Crystal record: Sr4Fe6MoO16 (Fmm2)

The starting structure is that of Sr4Al6WO16 (I-43m), with Al replaced by Fe, and W replaced by Mo.

Method
VASP relaxed the atoms and the lattice in PBE+U, with PBE PAW potentials (O, Fe_pv, Sr_sv, Mo_pv), a 520 eV cutoff, Gaussian smearing of 0.05 eV, U = 5.3 eV on Fe d, U = 4.38 eV on Mo d and 3×3×3 k-points along the computed cell's own vectors. r2SCAN was run once at that geometry, with no U, from the same starting spins. The spins are collinear and spin–orbit coupling is left out, so no moment has an orbital part. An atom's moment is the part within a sphere round it, so the atoms' moments needn't add up to the cell's. In a test, such moments on V to Ni lay typically 0.2 to 0.4 μB from measured ordered moments. In a test, a search of spin orders like the one below ended with antiparallel spins for three in four known antiferromagnets, and with parallel ones for seven in eight ferromagnets.

Computing times, on virtual CPUs of a shared server
Method | k-points | Work | Runs | Total CPU time
PBE+U (VASP) | 3×3×3 | 1 cell of 27 atoms, relaxed | 7 | 3.3 h
r2SCAN (VASP) | 3×3×3 | 1 cell of 27 atoms, fixed geometry | 1 | 95 min
A total includes any relaxation, mostly from another method's geometry, and further runs for band edges, spin states, other properties or references, whose cells and meshes can differ.

The PBE+U formation energy is against the pure elements, each relaxed by the same method but with no U on Fe or Mo. It includes the fitted corrections of Wang et al. (2021) that the Materials Project uses: −0.687 eV for each O, −2.256 eV for each Fe and −3.202 eV for each Mo. In a test on known compounds, such values lay typically 0.05 eV per atom from measured enthalpies, and over 0.18 in one case of ten. It doesn't show whether the crystal is stable against other compounds.

Structure
The crystal is orthorhombic (Fmm2). Its 27-atom cell in POSCAR format:
Sr4Fe6MoO16
1.0
-5.0225 5.0225 5.0475
5.0225 -5.0225 5.0475
5.0059 5.0059 -5.0475
O Fe Sr Mo
16 6 4 1
Direct
0.0009 0.6324 0.3076
0.6687 0.364 0.3625
0.0015 0.3062 0.6375
0.6954 0.6954 0.3275
0.6932 0.3248 0.6924
0.3062 0.0015 0.6375
0.3679 0.3679 0.6725
0.6324 0.0009 0.3076
0.6335 0.3108 0
0.364 0.6687 0.3625
0.3108 0.6335 0
0.7943 0.7943 0.7964
0.1995 0.9963 0
0.9963 0.1995 0
0.9979 0.9979 0.2036
0.3248 0.6932 0.6924
0.252 0.5016 0.7494
0.751 0.251 0.5
0.5016 0.252 0.7494
0.7522 0.5026 0.2506
0.251 0.751 0.5
0.5026 0.7522 0.2506
0.4753 0.0056 0
0.0023 0.0023 0.4802
0.5221 0.5221 0.5198
0.0056 0.4753 0
0.997 0.997 0

Spin moments in μB, in the same order of atoms:
PBE+U: −0.01 0.23 0.23 0.00 0.01 −0.23 0.00 0.01 0.00 −0.23 0.00 0.00 0.00 0.00 0.00 −0.01 4.16 4.20 −4.16 4.16 −4.20 −4.16 0.00 0.00 0.00 0.00 0.00
r2SCAN: −0.01 0.30 0.30 0.00 0.01 −0.30 0.00 0.01 0.00 −0.30 0.00 0.00 0.00 0.00 0.00 −0.01 3.90 3.96 −3.90 3.90 −3.96 −3.90 0.00 0.00 0.00 0.00 0.00

Results
Net spin moment of the 27-atom cell: PBE+U gives 0.00 μB, r2SCAN gives 0.00 μB
Formation energy: PBE+U gives −2.262 eV/atom
Volume: PBE+U gives 18.80 Å³ per atom

In PBE+U the state given has antiparallel spins that cancel, and a gap at the computed k-points. Its spins started with sizes of 5 μB on Fe. The crystal was first relaxed from a start with parallel spins, and two other patterns of signs were then tried at that geometry. The lower lay 176 meV per atom of Fe below the first state, so it was relaxed in its turn and is the one given. The first had parallel spins, with a net moment of 30.00 μB for this cell. An order that wasn't tried may lie lower. The relaxation kept the symmetry of the atoms and their starting spins. Any distortions of under 0.02 Å were then averaged out. The crystal started in the space group I-43m and ended in Fmm2. That change may belong to this one state at 0 K, and need not be seen in a sample.